Relaxed structures: HfN

One point defect at a time was put into HfN: N vacancy; Hf vacancy; C interstitial. The perfect cell has 32 atoms. Its lattice was held, and the atoms relaxed.

A neutral C interstitial in HfN (Fm-3m), 32-atom cell, relaxed in PBE (VASP):
{"group": "R3m", "cell": {"a": 12.826, "c": 7.854}, "sites": [["C", "3a", 0, 0, 0.2427], ["Hf", "3a", 0, 0, 0.7206], ["Hf", "9b", 0.09, 0.18, 0.4071], ["Hf", "9b", 0.1641, 0.0821, 0.0729], ["Hf", "9b", 0.167, 0.3339, 0.078], ["Hf", "18c", 0.0034, 0.2526, 0.7486], ["N", "3a", 0, 0, 0.4283], ["N", "9b", 0.0814, 0.1628, 0.9054], ["N", "9b", 0.1677, 0.3353, 0.5773], ["N", "9b", 0.1842, 0.0921, 0.5906], ["N", "18c", 0.0002, 0.2511, 0.2455]]}
